Trigonal MgZn7S6O2 from first principles

This crystal was modelled from MgZn7O8 (P3m1) by replacing 75% of the O by S in an ordered pattern.

How was it computed?
Structure relaxed by r2SCAN in our DFT code. Also run on that structure: the hybrid HSE06 (VASP). Relaxed separately: PBEsol (our DFT code).

Computing times, on virtual CPUs of a shared AMD EPYC server
Method | k-points | One run
r2SCAN (our DFT code) | 5×5×5 | 90 s on 1 CPU
PBEsol (our DFT code) | 5×5×5 | 53 s on 1 CPU
r2SCAN+D4 (our DFT code) | 5×5×5 | 79 s on 1 CPU
DD-RSH-CAM (our DFT code) | 3×3×3 | 1.8 min on 2 CPUs
HSE06 (VASP) | 3×3×3 | not given
One run is the wall time to compute the 16-atom cell from scratch, at fixed geometry with those k-points, plus any analysis of its bands, orbitals and charges, which differs between methods. One run of DD-RSH-CAM (our DFT code) leaves out the run for its permittivity.

The formation energy's elemental references include the S8 molecule.

Where are the atoms?
The crystal is trigonal (P3m1). Its primitive cell in extended XYZ format, in Å:
16
Lattice="-3.6655 6.3489 0 -3.6655 -6.3489 0 0 0 6.0408" pbc="T T T"
O 0 0 2.334
O -3.666 -2.116 5.294
S -3.666 -0.05 2.256
S -5.455 -3.15 2.256
S -1.876 -3.15 2.256
S -3.666 4.248 5.272
S -5.511 1.051 5.272
S -1.82 1.051 5.272
Mg 0 0 0.377
Zn -3.666 -2.116 3.296
Zn -3.666 -0.202 5.958
Zn -5.324 -3.074 5.958
Zn -2.007 -3.074 5.958
Zn -3.666 4.421 2.968
Zn -5.662 0.964 2.968
Zn -1.67 0.964 2.968

What does the calculation predict?
Method | Band gap (eV) | Formation energy (eV/atom) | Volume per atom (Å³) | Mean static permittivity
r2SCAN | 2.01 | −1.196 | 17.57 | 8.9
HSE06 | 2.75 | n/a | n/a | n/a
PBEsol | 1.43 | −1.028 | 17.32 | 9.5

In r2SCAN the gap is direct; the valence edge is mainly S p; the conduction edge is mainly Zn s and S s. The hybrid DD-RSH-CAM in our DFT code disagrees on the band gap, giving 3.47 eV.

What is known of its stability?
At 0 K, r2SCAN finds no imaginary vibration at the zone centre. Its r2SCAN energy of mixing from MgZn7O8 and MgZn7S8 in the P3m1 structure is +56 meV/atom.